Computed properties of Ca2Ag5Al2 (P4/mmm)

The starting structure is a calculated one from the Alexandria database (agm005568225).

The geometry is from r2SCAN (VASP, 520 eV cutoff) under symmetry constraints. Single-point runs followed with the hybrid HSE06 (VASP). Values from PBEsol (GPAW) follow a separate relaxation.

Computing times, on virtual CPUs of a shared Intel Xeon server
Method | k-points | One run
r2SCAN (VASP) | 6×6×3 | not given
r2SCAN (GPAW) | 6×6×3 | 4.2 min on 8 CPUs
PBEsol (GPAW) | 6×6×3 | 88 s on 2 CPUs
rSCAN (VASP) | 6×6×3 | not given
HSE06 (VASP) | 8×8×4 | not given
One run is the wall time to compute the 9-atom cell from scratch, at fixed geometry with those k-points, plus any analysis of its bands, orbitals and charges, which differs between methods. HSE06 (VASP) takes its exact exchange from every second k-point along each axis.

A machine-learned potential finds that this structure, once disturbed, distorts and gains at least 6 meV per atom. HSE06 tends to make a metal's bands too wide and its moments too large, so a GGA is often nearer to measurement. The density of states is a broadened average over interpolated bands, and can be 20% or more from the value at the Fermi level itself.

data_Ca2Ag5Al2
_symmetry_space_group_name_H-M 'P4/mmm'
_symmetry_Int_Tables_number 123
_cell_length_a 4.608
_cell_length_b 4.608
_cell_length_c 8.797
_cell_angle_alpha 90
_cell_angle_beta 90
_cell_angle_gamma 90
loop_
_atom_site_label
_atom_site_fract_x
_atom_site_fract_y
_atom_site_fract_z
Al1 0.5 0.5 0.3503
Ca1 0 0 0
Ca2 0 0 0.5
Ag1 0.5 0.5 0
Ag2 0 0.5 0.22

Formation energy (eV/atom): r2SCAN gives −0.204, PBEsol gives −0.215
Volume per atom (Å³): r2SCAN gives 20.76, PBEsol gives 20.22
Density of states at E_F (states/eV per atom): r2SCAN gives 0.45, HSE06 gives 0.34, PBEsol gives 0.46

It has no band gap in r2SCAN, and the states at the Fermi level are mainly Ag p and Ag d. It has none in HSE06 either. With 9×9×5 k-points in place of 6×6×3, r2SCAN gives a density of states at E_F of 0.40 states/eV per atom.

At 0 K, optPBE-vdW in the program VASP finds no imaginary vibration at the zone centre, though the machine-learned potential PET-OMAD-S finds it unstable, with imaginary vibration in a supercell of 72 atoms (down to 50i cm⁻¹).